Crystal record: Li4BiH4 (I4/m)

Li4BiH4 was built from Li4RhH4 (I4/m) by replacing Rh by Bi.

Method
GPAW relaxed the cell in PBEsol, with GPAW's PBE PAW data sets, plane waves to 550 eV, Gaussian smearing of 0.1 eV. A copy was also relaxed with the machine-learned potential PET-OMat-S and rSCAN (GPAW).

Computing times, on virtual CPUs of a shared server
Method | k-points | Work | Runs | Total CPU time
PBEsol (GPAW) | 9×9×9 | 5 cells of 9 atoms, relaxed | 39 | 1.9 h
rSCAN (GPAW) | 9×9×9 | 2 cells of 9 atoms, relaxed | 7 | 66 min
PET-OMat-S | n/a | 5 cells of 9 atoms, relaxed, some with phonons and elastic constants | 140 | 2.7 min
This crystal was computed as one of a series. A total includes any relaxation, mostly from another method's geometry, and further runs for band edges, spin states, other properties or references, whose cells and meshes can differ.

An atom moved by 0.8 Å as the cell relaxed, so its bonds may not be those that it was built with. The cell's proportions changed by 27% as it relaxed. A machine-learned potential finds that this structure, once disturbed, distorts and gains at least 68 meV per atom. The density of states is a broadened average over interpolated bands, and can be 20% or more from the value at the Fermi level itself.

Properties
Method | Formation energy (eV/atom) | Volume per atom (Å³) | Density of states at E_F (states/eV per atom)
PBEsol | −0.176 | 10.85 | 0.20
PET-OMat-S | −0.168 | 11.21 | n/a
rSCAN | n/a | 11.11 | 0.19

It has no band gap in PBEsol, and the states at the Fermi level are mainly Bi p.

Stability
At 0 K, PET-OMat-S finds it unstable against strain.

Structure
The crystal is tetragonal (I4/m). Its primitive cell in POSCAR format:
Li4BiH4
1.0
-3.6308 3.6308 1.8515
3.6308 -3.6308 1.8515
3.6308 3.6308 -1.8515
H Li Bi
4 4 1
Direct
0.3439 0.1472 0.4911
0.6561 0.8528 0.5089
0.1472 0.6561 0.8033
0.8528 0.3439 0.1967
0.1865 0.3835 0.5701
0.8135 0.6165 0.4299
0.3835 0.8135 0.197
0.6165 0.1865 0.803
0 0 0